Relaxed structures: Mo3S2Se2Te2

In Mo3S2Se2Te2, every Mo atom was replaced by Ti, Zr or Re. Each began in the structure of Mo3S2Se2Te2, and the atoms and the lattice relaxed within its symmetry.

Mo3S2Se2Te2 (P3m1), unstable to distortion according to a learned potential, relaxed in r2SCAN+D3(BJ) (VASP):
{"group": "P3m1", "cell": {"a": 3.325, "c": 20.363}, "sites": [["Mo", "1a", 0, 0, 0.3659], ["Mo", "1a", 0, 0, 0.999], ["Mo", "1b", "1/3", "2/3", 0.6734], ["S", "1a", 0, 0, 0.5995], ["S", "1a", 0, 0, 0.7474], ["Se", "1b", "1/3", "2/3", 0.2849], ["Se", "1b", "1/3", "2/3", 0.447], ["Te", "1b", "1/3", "2/3", 0.0914], ["Te", "1b", "1/3", "2/3", 0.9065]]}

Mo3S2Se2Te2 (P3m1), unstable to distortion according to a learned potential, relaxed in rev-vdW-DF2 (VASP):
{"group": "P3m1", "cell": {"a": 3.327, "c": 20.378}, "sites": [["Mo", "1a", 0, 0, 0.3665], ["Mo", "1a", 0, 0, 0.9982], ["Mo", "1b", "1/3", "2/3", 0.6737], ["S", "1a", 0, 0, 0.5992], ["S", "1a", 0, 0, 0.7482], ["Se", "1b", "1/3", "2/3", 0.2847], ["Se", "1b", "1/3", "2/3", 0.4484], ["Te", "1b", "1/3", "2/3", 0.0914], ["Te", "1b", "1/3", "2/3", 0.9048]]}

Ti3S2Se2Te2 (P3m1), unstable to distortion according to a learned potential, relaxed in rev-vdW-DF2 (VASP):
{"group": "P3m1", "cell": {"a": 3.466, "c": 19.786}, "sites": [["S", "1a", 0, 0, 0.5987], ["S", "1a", 0, 0, 0.7473], ["Se", "1b", "1/3", "2/3", 0.2846], ["Se", "1b", "1/3", "2/3", 0.448], ["Te", "1b", "1/3", "2/3", 0.0955], ["Te", "1b", "1/3", "2/3", 0.9031], ["Ti", "1a", 0, 0, 0.3667], ["Ti", "1a", 0, 0, 0.9991], ["Ti", "1b", "1/3", "2/3", 0.6722]]}

Zr3S2Se2Te2 (P3m1), unstable to distortion according to a learned potential, relaxed in rev-vdW-DF2 (VASP):
{"group": "P3m1", "cell": {"a": 3.681, "c": 20.052}, "sites": [["S", "1a", 0, 0, 0.5964], ["S", "1a", 0, 0, 0.75], ["Se", "1b", "1/3", "2/3", 0.2807], ["Se", "1b", "1/3", "2/3", 0.4492], ["Te", "1b", "1/3", "2/3", 0.098], ["Te", "1b", "1/3", "2/3", 0.9027], ["Zr", "1a", 0, 0, 0.0004], ["Zr", "1a", 0, 0, 0.3651], ["Zr", "1b", "1/3", "2/3", 0.6727]]}

Re3S2Se2Te2 (P3m1), unstable to distortion according to a learned potential, relaxed in rev-vdW-DF2 (VASP):
{"group": "P3m1", "cell": {"a": 3.346, "c": 19.835}, "sites": [["Re", "1a", 0, 0, 0.3666], ["Re", "1a", 0, 0, 0.9998], ["Re", "1b", "1/3", "2/3", 0.6717], ["S", "1a", 0, 0, 0.5991], ["S", "1a", 0, 0, 0.7444], ["Se", "1b", "1/3", "2/3", 0.284], ["Se", "1b", "1/3", "2/3", 0.4485], ["Te", "1b", "1/3", "2/3", 0.0972], ["Te", "1b", "1/3", "2/3", 0.904]]}

Zr3S2Se2Te2 (P3m1), held on the lattice of Mo3S2Se2Te2, relaxed in r2SCAN+D3(BJ) (VASP):
{"group": "P3m1", "cell": {"a": 3.325, "c": 20.366}, "sites": [["S", "1a", 0, 0, 0.5909], ["S", "1a", 0, 0, 0.75], ["Se", "1b", "1/3", "2/3", 0.279], ["Se", "1b", "1/3", "2/3", 0.4531], ["Te", "1b", "1/3", "2/3", 0.1094], ["Te", "1b", "1/3", "2/3", 0.8946], ["Zr", "1a", 0, 0, 0.0021], ["Zr", "1a", 0, 0, 0.3663], ["Zr", "1b", "1/3", "2/3", 0.6698]]}

Zr3S2Se2Te2 (P3m1), held on the lattice of Mo3S2Se2Te2, relaxed in rev-vdW-DF2 (VASP):
{"group": "P3m1", "cell": {"a": 3.327, "c": 20.383}, "sites": [["S", "1a", 0, 0, 0.5906], ["S", "1a", 0, 0, 0.7511], ["Se", "1b", "1/3", "2/3", 0.2781], ["Se", "1b", "1/3", "2/3", 0.4551], ["Te", "1b", "1/3", "2/3", 0.1093], ["Te", "1b", "1/3", "2/3", 0.8928], ["Zr", "1a", 0, 0, 0.0013], ["Zr", "1a", 0, 0, 0.3669], ["Zr", "1b", "1/3", "2/3", 0.6701]]}
